Monoclinic Sn3TaTeSe7 from first principles

This crystal was derived from Pt3TaTeSe7 (Pm; itself made from PtSe2 by substitution) by replacing Pt by Sn.

Structure relaxed by rVV10 in our DFT code. Also run on that structure: TASK (VASP). Relaxed separately: the hybrid HSE06+D3(BJ) (our DFT code) and r2SCAN+D3(BJ) (our DFT code).

Computing times, on virtual CPUs of a shared AMD EPYC server
Method | k-points | One run
rVV10 (our DFT code) | 6×8×3 | 2.9 min on 1 CPU
TASK (VASP) | 6×8×3 | not given
r2SCAN+D3(BJ) (our DFT code) | 6×8×3 | 90 s on 2 CPUs
HISS (our DFT code) | 6×8×3 | 2.4 min on 12 CPUs
HSE06+D3(BJ) (our DFT code) | 6×8×3 | 99 s on 12 CPUs
One run is the wall time to compute the 12-atom cell from scratch, at fixed geometry with those k-points, plus any analysis of its bands, orbitals and charges, which differs between methods.

HSE06+D3(BJ) (our DFT code): In tests on layered crystals, this functional made a layer's own lattice about 1% too small, and put the layers about 3% too close. HSE06+D3(BJ) tends to make a metal's bands too wide and its moments too large, so a GGA is often nearer to measurement. TASK is a meta-GGA for band gaps, whose exchange depends strongly on the kinetic energy density, with LDA correlation. The density of states is a broadened average over interpolated bands, and can be 20% or more from the value at the Fermi level itself. The geometry comes from the rVV10 functional, which tends to make lattice constants too large, by up to about 3%.

The crystal is monoclinic, Pm (No. 6), with a = 6.162 Å, b = 3.841 Å, c = 13.973 Å, β = 90.3°. Its sites are Se 1a (0.716, 0, 0.8323), 1a (0.264, 0, 0.6509), 1b (0.774, 1/2, 0.5657), 1b (0.268, 1/2, 0.4178), 1a (0.757, 0, 0.3523), 1a (0.248, 0, 0.1683), 1b (0.710, 1/2, 0.0907); Te 1b (0.283, 1/2, 0.9187); Ta 1a (0.047, 0, 0.5007); Sn 1a (0.968, 0, 0.0055), 1b (0.978, 1/2, 0.7463), 1b (0.987, 1/2, 0.2508).

Method | Formation energy (eV/atom) | Volume per atom (Å³) | Density of states within 0.4 eV of E_F (states/eV per atom)
rVV10 | −0.354 | 27.56 | 0.37
HSE06+D3(BJ) | −0.464 | 24.86 | 0.17
TASK | n/a | n/a | 0.26
r2SCAN+D3(BJ) | −0.483 | 26.85 | 0.24

It has no band gap in rVV10. It has none in HISS or HSE06+D3(BJ) either.